Relaxed structures: BaPdSiGe2

Biaxial strain was applied to BaPdSiGe2 in the (100) plane. Positive strain is tensile. Indices refer to the conventional cell of the ordered crystal (I4mm). The atoms and the rest of the lattice relaxed, so that the only stress is the imposed one.

BaPdSiGe2 (I4mm), relaxed in MS0 (VASP):
{"group": "I4mm", "cell": {"a": 4.51, "c": 10.181}, "sites": [["Ba", "2a", 0, 0, 0.9988], ["Ge", "4b", 0, 0.5, 0.2535], ["Pd", "2a", 0, 0, 0.6404], ["Si", "2a", 0, 0, 0.3935]]}

BaPdSiGe2 (I4mm), relaxed in r2SCAN+SOC (our DFT code):
{"group": "I4mm", "cell": {"a": 4.546, "c": 10.197}, "sites": [["Ba", "2a", 0, 0, 0.0004], ["Ge", "4b", 0, 0.5, 0.2542], ["Pd", "2a", 0, 0, 0.6388], ["Si", "2a", 0, 0, 0.392]]}

BaPdSiGe2 (I4mm), relaxed in HSE06 (our DFT code):
{"group": "I4mm", "cell": {"a": 4.518, "c": 10.233}, "sites": [["Ba", "2a", 0, 0, 0.9995], ["Ge", "4b", 0, 0.5, 0.2539], ["Pd", "2a", 0, 0, 0.6385], ["Si", "2a", 0, 0, 0.394]]}

BaPdSiGe2 (I4mm), +1% biaxial strain in the (100) plane, relaxed in r2SCAN (our DFT code):
{"group": "Imm2", "cell": {"a": 4.504, "b": 4.592, "c": 10.303}, "sites": [["Ba", "2a", 0, 0, 0.0003], ["Ge", "2b", 0, 0.5, 0.255], ["Ge", "2b", 0, 0.5, 0.7536], ["Pd", "2a", 0, 0, 0.6387], ["Si", "2a", 0, 0, 0.3921]]}

BaPdSiGe2 (I4mm), +1% biaxial strain in the (100) plane, relaxed in PBEsol (our DFT code):
{"group": "Imm2", "cell": {"a": 4.461, "b": 4.546, "c": 10.186}, "sites": [["Ba", "2a", 0, 0, 0.999], ["Ge", "2b", 0, 0.5, 0.255], ["Ge", "2b", 0, 0.5, 0.7533], ["Pd", "2a", 0, 0, 0.6379], ["Si", "2a", 0, 0, 0.3945]]}

BaPdSiGe2 (I4mm), +1% biaxial strain in the (100) plane, relaxed in LDA (GPAW):
{"group": "Imm2", "cell": {"a": 4.435, "b": 4.521, "c": 10.096}, "sites": [["Ba", "2a", 0, 0, 0.999], ["Ge", "2b", 0, 0.5, 0.2544], ["Ge", "2b", 0, 0.5, 0.7528], ["Pd", "2a", 0, 0, 0.6388], ["Si", "2a", 0, 0, 0.3947]]}

BaPdSiGe2 (I4mm), +1% biaxial strain in the (100) plane, relaxed in MS0 (VASP):
{"group": "Imm2", "cell": {"a": 4.473, "b": 4.556, "c": 10.284}, "sites": [["Ba", "2a", 0, 0, 0.9986], ["Ge", "2b", 0, 0.5, 0.2537], ["Ge", "2b", 0, 0.5, 0.7533], ["Pd", "2a", 0, 0, 0.6405], ["Si", "2a", 0, 0, 0.3936]]}

BaPdSiGe2 (I4mm), +1% biaxial strain in the (100) plane, relaxed in r2SCAN+SOC (our DFT code):
{"group": "Imm2", "cell": {"a": 4.503, "b": 4.592, "c": 10.299}, "sites": [["Ba", "2a", 0, 0, 0.0002], ["Ge", "2b", 0, 0.5, 0.255], ["Ge", "2b", 0, 0.5, 0.7536], ["Pd", "2a", 0, 0, 0.6388], ["Si", "2a", 0, 0, 0.3921]]}

BaPdSiGe2 (I4mm), +1% biaxial strain in the (100) plane, relaxed in HSE06 (our DFT code):
{"group": "Imm2", "cell": {"a": 4.478, "b": 4.564, "c": 10.335}, "sites": [["Ba", "2a", 0, 0, 0.9992], ["Ge", "2b", 0, 0.5, 0.2548], ["Ge", "2b", 0, 0.5, 0.7533], ["Pd", "2a", 0, 0, 0.6383], ["Si", "2a", 0, 0, 0.3941]]}

BaPdSiGe2 (I4mm), +2% biaxial strain in the (100) plane, relaxed in r2SCAN (our DFT code):
{"group": "Imm2", "cell": {"a": 4.459, "b": 4.637, "c": 10.405}, "sites": [["Ba", "2a", 0, 0, 0.0002], ["Ge", "2b", 0, 0.5, 0.2558], ["Ge", "2b", 0, 0.5, 0.7529], ["Pd", "2a", 0, 0, 0.6387], ["Si", "2a", 0, 0, 0.3921]]}

BaPdSiGe2 (I4mm), +2% biaxial strain in the (100) plane, relaxed in PBEsol (our DFT code):
{"group": "Imm2", "cell": {"a": 4.419, "b": 4.591, "c": 10.287}, "sites": [["Ba", "2a", 0, 0, 0.9988], ["Ge", "2b", 0, 0.5, 0.2559], ["Ge", "2b", 0, 0.5, 0.7525], ["Pd", "2a", 0, 0, 0.6377], ["Si", "2a", 0, 0, 0.3948]]}

BaPdSiGe2 (I4mm), +2% biaxial strain in the (100) plane, relaxed in LDA (GPAW):
{"group": "Imm2", "cell": {"a": 4.394, "b": 4.565, "c": 10.196}, "sites": [["Ba", "2a", 0, 0, 0.9988], ["Ge", "2b", 0, 0.5, 0.2552], ["Ge", "2b", 0, 0.5, 0.752], ["Pd", "2a", 0, 0, 0.6386], ["Si", "2a", 0, 0, 0.3951]]}

BaPdSiGe2 (I4mm), +2% biaxial strain in the (100) plane, relaxed in MS0 (VASP):
{"group": "Imm2", "cell": {"a": 4.431, "b": 4.601, "c": 10.386}, "sites": [["Ba", "2a", 0, 0, 0.9985], ["Ge", "2b", 0, 0.5, 0.2553], ["Ge", "2b", 0, 0.5, 0.7516], ["Pd", "2a", 0, 0, 0.6407], ["Si", "2a", 0, 0, 0.3936]]}

BaPdSiGe2 (I4mm), +2% biaxial strain in the (100) plane, relaxed in r2SCAN+SOC (our DFT code):
{"group": "Imm2", "cell": {"a": 4.46, "b": 4.637, "c": 10.401}, "sites": [["Ba", "2a", 0, 0, 0.0002], ["Ge", "2b", 0, 0.5, 0.2558], ["Ge", "2b", 0, 0.5, 0.7529], ["Pd", "2a", 0, 0, 0.6387], ["Si", "2a", 0, 0, 0.3921]]}

BaPdSiGe2 (I4mm), +2% biaxial strain in the (100) plane, relaxed in HSE06 (our DFT code):
{"group": "Imm2", "cell": {"a": 4.44, "b": 4.609, "c": 10.437}, "sites": [["Ba", "2a", 0, 0, 0.9992], ["Ge", "2b", 0, 0.5, 0.2557], ["Ge", "2b", 0, 0.5, 0.7528], ["Pd", "2a", 0, 0, 0.6381], ["Si", "2a", 0, 0, 0.3939]]}

BaPdSiGe2 (I4mm), +3% biaxial strain in the (100) plane, relaxed in r2SCAN (our DFT code):
{"group": "Imm2", "cell": {"a": 4.416, "b": 4.682, "c": 10.507}, "sites": [["Ba", "2a", 0, 0, 0.0002], ["Ge", "2b", 0, 0.5, 0.2565], ["Ge", "2b", 0, 0.5, 0.7523], ["Pd", "2a", 0, 0, 0.6385], ["Si", "2a", 0, 0, 0.3921]]}

BaPdSiGe2 (I4mm), +3% biaxial strain in the (100) plane, relaxed in PBEsol (our DFT code):
{"group": "Imm2", "cell": {"a": 4.377, "b": 4.636, "c": 10.388}, "sites": [["Ba", "2a", 0, 0, 0.9988], ["Ge", "2b", 0, 0.5, 0.2567], ["Ge", "2b", 0, 0.5, 0.7519], ["Pd", "2a", 0, 0, 0.6373], ["Si", "2a", 0, 0, 0.3949]]}

BaPdSiGe2 (I4mm), +3% biaxial strain in the (100) plane, relaxed in LDA (GPAW):
{"group": "Imm2", "cell": {"a": 4.353, "b": 4.61, "c": 10.296}, "sites": [["Ba", "2a", 0, 0, 0.9988], ["Ge", "2b", 0, 0.5, 0.256], ["Ge", "2b", 0, 0.5, 0.7514], ["Pd", "2a", 0, 0, 0.6383], ["Si", "2a", 0, 0, 0.3952]]}

BaPdSiGe2 (I4mm), +3% biaxial strain in the (100) plane, relaxed in MS0 (VASP):
{"group": "Imm2", "cell": {"a": 4.388, "b": 4.646, "c": 10.488}, "sites": [["Ba", "2a", 0, 0, 0.9988], ["Ge", "2b", 0, 0.5, 0.2567], ["Ge", "2b", 0, 0.5, 0.7503], ["Pd", "2a", 0, 0, 0.6407], ["Si", "2a", 0, 0, 0.3932]]}

BaPdSiGe2 (I4mm), +3% biaxial strain in the (100) plane, relaxed in r2SCAN+SOC (our DFT code):
{"group": "Imm2", "cell": {"a": 4.416, "b": 4.682, "c": 10.503}, "sites": [["Ba", "2a", 0, 0, 0.0002], ["Ge", "2b", 0, 0.5, 0.2565], ["Ge", "2b", 0, 0.5, 0.7523], ["Pd", "2a", 0, 0, 0.6385], ["Si", "2a", 0, 0, 0.3921]]}

BaPdSiGe2 (I4mm), +3% biaxial strain in the (100) plane, relaxed in HSE06 (our DFT code):
{"group": "Imm2", "cell": {"a": 4.396, "b": 4.654, "c": 10.539}, "sites": [["Ba", "2a", 0, 0, 0.9992], ["Ge", "2b", 0, 0.5, 0.2568], ["Ge", "2b", 0, 0.5, 0.7524], ["Pd", "2a", 0, 0, 0.6377], ["Si", "2a", 0, 0, 0.3934]]}

BaPdSiGe2 (I4mm), +3% biaxial strain in the (100) plane, other dimensions held, relaxed in r2SCAN (our DFT code):
{"group": "Imm2", "cell": {"a": 4.546, "b": 4.682, "c": 10.507}, "sites": [["Ba", "2a", 0, 0, 0], ["Ge", "2b", 0, 0.5, 0.2547], ["Ge", "2b", 0, 0.5, 0.7529], ["Pd", "2a", 0, 0, 0.6405], ["Si", "2a", 0, 0, 0.3915]]}

BaPdSiGe2 (I4mm), +3% biaxial strain in the (100) plane, other dimensions held, relaxed in PBEsol (our DFT code):
{"group": "Imm2", "cell": {"a": 4.501, "b": 4.636, "c": 10.388}, "sites": [["Ba", "2a", 0, 0, 0.9986], ["Ge", "2b", 0, 0.5, 0.2548], ["Ge", "2b", 0, 0.5, 0.7526], ["Pd", "2a", 0, 0, 0.639], ["Si", "2a", 0, 0, 0.3947]]}

BaPdSiGe2 (I4mm), +3% biaxial strain in the (100) plane, other dimensions held, relaxed in LDA (GPAW):
{"group": "Imm2", "cell": {"a": 4.476, "b": 4.61, "c": 10.296}, "sites": [["Ba", "2a", 0, 0, 0.9986], ["Ge", "2b", 0, 0.5, 0.2541], ["Ge", "2b", 0, 0.5, 0.752], ["Pd", "2a", 0, 0, 0.64], ["Si", "2a", 0, 0, 0.395]]}

BaPdSiGe2 (I4mm), +3% biaxial strain in the (100) plane, other dimensions held, relaxed in MS0 (VASP):
{"group": "Imm2", "cell": {"a": 4.511, "b": 4.646, "c": 10.488}, "sites": [["Ba", "2a", 0, 0, 0.9982], ["Ge", "2b", 0, 0.5, 0.256], ["Ge", "2b", 0, 0.5, 0.7508], ["Pd", "2a", 0, 0, 0.6423], ["Si", "2a", 0, 0, 0.3925]]}

BaPdSiGe2 (I4mm), +3% biaxial strain in the (100) plane, other dimensions held, relaxed in r2SCAN+SOC (our DFT code):
{"group": "Imm2", "cell": {"a": 4.546, "b": 4.682, "c": 10.503}, "sites": [["Ba", "2a", 0, 0, 0], ["Ge", "2b", 0, 0.5, 0.2547], ["Ge", "2b", 0, 0.5, 0.7529], ["Pd", "2a", 0, 0, 0.6406], ["Si", "2a", 0, 0, 0.3916]]}

BaPdSiGe2 (I4mm), +3% biaxial strain in the (100) plane, other dimensions held, relaxed in HSE06 (our DFT code):
{"group": "Imm2", "cell": {"a": 4.518, "b": 4.654, "c": 10.539}, "sites": [["Ba", "2a", 0, 0, 0.9991], ["Ge", "2b", 0, 0.5, 0.2547], ["Ge", "2b", 0, 0.5, 0.7527], ["Pd", "2a", 0, 0, 0.6398], ["Si", "2a", 0, 0, 0.3934]]}
